K2AgFeF6 (I4/mmm)

The starting structure is Materials Project mp-1112286.

VASP relaxed the atoms and the lattice in PBE+U, with PBE PAW potentials (F, K_sv, Fe_pv, Ag), a 520 eV cutoff, Gaussian smearing of 0.05 eV, U = 5.3 eV on Fe d and 4×4×3 k-points along the computed cell's own vectors. r2SCAN was run once at that geometry, with no U, from the same starting spins. The spins are collinear and spin–orbit coupling is left out, so no moment has an orbital part. An atom's moment is the part within a sphere round it, so the atoms' moments needn't add up to the cell's. In a test, such moments on V to Ni lay typically 0.2 to 0.4 μB from measured ordered moments. In a test, a search of spin orders like the one below ended with antiparallel spins for three in four known antiferromagnets, and with parallel ones for seven in eight ferromagnets.

Computing times, on virtual CPUs of a shared Intel Xeon server
Method | k-points | Work | Runs | Total CPU time
PBE+U (VASP) | 4×4×3 | 1 cell of 20 atoms, relaxed | 8 | 2.6 h
r2SCAN (VASP) | 4×4×3 | 1 cell of 20 atoms, fixed geometry | 1 | 54 min
A total includes any relaxation, mostly from another method's geometry, and further runs for band edges, spin states, other properties or references, whose cells and meshes can differ.

A machine-learned potential finds that the relaxed structure, once disturbed, distorts and gains about 14 meV per atom or more. The relaxed crystal lies within 0.1 Å of the higher symmetry Fm-3m. In a test of crystals so near a higher symmetry, about one in twenty had stopped over 1 meV per atom short of its minimum. The PBE+U formation energy is against the pure elements, each relaxed by the same method but with no U on Fe. It includes the fitted corrections of Wang et al. (2021) that the Materials Project uses: −0.462 eV for each F and −2.256 eV for each Fe. In a test on known compounds, such values lay typically 0.05 eV per atom from measured enthalpies, and over 0.18 in one case of ten. It doesn't show whether the crystal is stable against other compounds.

The crystal is tetragonal (I4/mmm). Its 20-atom cell in POSCAR format:
K2AgFeF6
1.0
0 4.3618 -4.3618
0 -4.3618 -4.3618
-8.7089 0 0
F K Fe Ag
12 4 2 2
Direct
0 0 0.7752
0.2756 0.2756 0.5
0 0 0.2248
0.7244 0.2756 0.5
0.2756 0.7244 0.5
0.7244 0.7244 0.5
0.5 0.5 0.2752
0.7756 0.7756 0
0.5 0.5 0.7248
0.2244 0.7756 0
0.7756 0.2244 0
0.2244 0.2244 0
0 0.5 0.25
0 0.5 0.75
0.5 0 0.75
0.5 0 0.25
0 0 0
0.5 0.5 0.5
0 0 0.5
0.5 0.5 0

Spin moments in μB, in the same order of atoms:
PBE+U: 0.07 −0.08 0.07 −0.08 −0.08 −0.08 −0.07 0.08 −0.07 0.08 0.08 0.08 0.00 0.00 0.00 0.00 4.39 −4.39 −0.02 0.02
r2SCAN: 0.09 −0.10 0.09 −0.10 −0.10 −0.10 −0.09 0.10 −0.09 0.10 0.10 0.10 0.00 0.00 0.00 0.00 4.25 −4.25 −0.02 0.02

Net spin moment of the 20-atom cell: PBE+U gives 0.00 μB, r2SCAN gives 0.00 μB
Formation energy: PBE+U gives −2.579 eV/atom
Volume: PBE+U gives 16.57 Å³ per atom

In PBE+U the state given has antiparallel spins that cancel, and a gap at the computed k-points. Its spins started with sizes of 5 μB on Fe. The cell was doubled to hold this order. The crystal was first relaxed from a start with parallel spins, and two other patterns of signs were then tried at that geometry. The lower lay 8 meV per atom of Fe below the first state, so it was relaxed in its turn and is the one given. The first had parallel spins, with a net moment of 10.00 μB for this cell. So small a difference leaves the true order open. The relaxation kept the symmetry of the atoms and their starting spins. Any distortions of under 0.02 Å were then averaged out. The crystal started in the space group Fm-3m and ended in I4/mmm. That change may belong to this one state at 0 K, and need not be seen in a sample.